Relaxed structures: BaCa2Mg9

The amount of Ti in BaCa2Mg9 was varied, by putting it in place of one Ca atom in cells of 36 and 24 atoms. In each cell the atoms and the lattice relaxed.

Ti substituting for Ca in BaCa2Mg9 (R-3m), 16.7% Ti, spin-polarized, relaxed in PBEsol:
36
Lattice="-3.1002 -1.7899 -9.9659 -9.2497 5.3424 -0.0107 9.2479 5.3393 0.0213" pbc="T T T"
Mg -3.106 1.763 -9.945
Ba -6.183 3.541 -9.917
Ba -0.027 3.556 -9.907
Ba 6.155 3.553 -9.906
Mg -0.028 7.111 -9.935
Mg -4.602 0.776 -7.399
Mg -1.58 0.789 -7.399
Mg 1.522 0.879 -7.415
Mg -9.356 3.58 -7.41
Mg -3.097 3.565 -7.424
Mg 3.172 3.572 -7.389
Mg 1.537 6.217 -7.413
Mg -4.57 6.303 -7.4
Mg -1.631 6.309 -7.389
Ca -6.177 3.554 -5.64
Ca -0.013 3.556 -5.629
Ti 6.144 3.547 -5.501
Mg -3.091 1.702 -4.989
Mg 3.146 1.816 -4.979
Mg -0.073 7.154 -4.978
Ca -0.077 -0.044 -4.367
Ca 3.148 5.294 -4.355
Ca -3.091 5.421 -4.366
Mg 4.662 2.692 -2.595
Mg 6.156 5.288 -2.589
Mg -1.592 8.029 -2.599
Mg -4.638 2.689 -2.539
Mg -1.539 2.69 -2.543
Mg 1.512 2.662 -2.536
Mg -6.188 5.321 -2.547
Mg 0.008 5.321 -2.529
Mg 1.559 8.004 -2.532
Mg 3.098 1.789 -0.021
Mg 6.167 3.56 0.006
Mg -0.013 7.136 -0.019
Mg 6.171 7.102 -0.008

Ti substituting for Ca in BaCa2Mg9 (R-3m), 25% Ti, spin-polarized, relaxed in PBEsol:
24
Lattice="6.1677 0 0 -3.0839 5.3414 0 -3.0839 -1.7805 19.6921" pbc="T T T"
Mg 3.084 1.78 0.042
Mg 0 3.561 0.075
Ba 0 0 0.206
Mg 3.084 0.024 2.61
Mg -1.563 2.659 2.61
Mg 1.563 2.659 2.61
Ti 0 0 4.421
Mg 0 3.561 4.901
Ca 3.084 1.78 5.479
Mg 0 1.724 7.196
Mg -1.59 4.479 7.196
Mg 1.59 4.479 7.196
Mg 0 3.561 9.716
Mg 0 0 9.777
Ba 3.084 1.78 9.819
Mg -1.559 -0.9 12.303
Mg 1.559 -0.9 12.303
Mg 0 1.8 12.303
Ca -3.084 1.78 14.116
Mg 0 0 14.774
Ca 0 3.561 15.431
Mg -1.558 0.9 17.228
Mg 1.558 0.9 17.228
Mg -3.084 3.542 17.228
